Relaxed structures: TaNbO5

A uniaxial stress strained TaNbO5 along [010]. Positive strain is tensile. Indices refer to the conventional cell of the ordered crystal (P21/m). The atoms and the rest of the lattice relaxed, so that the only stress is the imposed one.

TaNbO5 (P21/m), -2.4% uniaxial strain along [010], relaxed in PBE (Quantum ESPRESSO):
{"group": "P2_1/m", "cell": {"a": 3.903, "b": 7.577, "c": 6.788, "beta": 104.22}, "sites": [["Nb", "2e", 0.4217, 0.25, 0.2152], ["O", "2e", 0.1576, 0.75, 0.8794], ["O", "2e", 0.2367, 0.25, 0.8638], ["O", "2e", 0.3833, 0.75, 0.5006], ["O", "4f", 0.321, 0.0042, 0.2098], ["Ta", "2e", 0.2767, 0.75, 0.2059]]}

TaNbO5 (P21/m), -1.2% uniaxial strain along [010], relaxed in PBE (Quantum ESPRESSO):
{"group": "P2_1/m", "cell": {"a": 3.886, "b": 7.67, "c": 6.81, "beta": 104.89}, "sites": [["Nb", "2e", 0.4019, 0.25, 0.2184], ["O", "2e", 0.1673, 0.75, 0.8727], ["O", "2e", 0.219, 0.25, 0.867], ["O", "2e", 0.4259, 0.75, 0.4967], ["O", "4f", 0.3278, 0.0028, 0.205], ["Ta", "2e", 0.3036, 0.75, 0.2007]]}

TaNbO5 (P21/m), +1.2% uniaxial strain along [010], relaxed in PBE (Quantum ESPRESSO):
{"group": "P2_1/m", "cell": {"a": 3.862, "b": 7.856, "c": 6.852, "beta": 106.36}, "sites": [["Nb", "2e", 0.3579, 0.25, 0.2155], ["O", "2e", 0.1837, 0.25, 0.8671], ["O", "2e", 0.186, 0.75, 0.8721], ["O", "2e", 0.4986, 0.75, 0.4978], ["O", "4f", 0.3523, 0.0014, 0.2048], ["Ta", "2e", 0.3512, 0.75, 0.2028]]}

TaNbO5 (P21/m), +2.4% uniaxial strain along [010], relaxed in PBE (Quantum ESPRESSO):
{"group": "P2_1/m", "cell": {"a": 3.857, "b": 7.949, "c": 6.849, "beta": 106.34}, "sites": [["Nb", "2e", 0.357, 0.25, 0.2141], ["O", "2e", 0.1832, 0.25, 0.8663], ["O", "2e", 0.1868, 0.75, 0.8735], ["O", "2e", 0.4993, 0.75, 0.4989], ["O", "4f", 0.3529, 0.0014, 0.2061], ["Ta", "2e", 0.3522, 0.75, 0.2047]]}

TaNbO5 (P21/m), +2.4% uniaxial strain along [010], other dimensions held, relaxed in PBE (Quantum ESPRESSO):
{"group": "P2_1/m", "cell": {"a": 3.87, "b": 7.949, "c": 6.839, "beta": 105.95}, "sites": [["Nb", "2e", 0.3562, 0.25, 0.2141], ["O", "2e", 0.1853, 0.25, 0.8659], ["O", "2e", 0.188, 0.75, 0.8734], ["O", "2e", 0.4974, 0.75, 0.4988], ["O", "4f", 0.3487, 0.0014, 0.2057], ["Ta", "2e", 0.3493, 0.75, 0.2042]]}
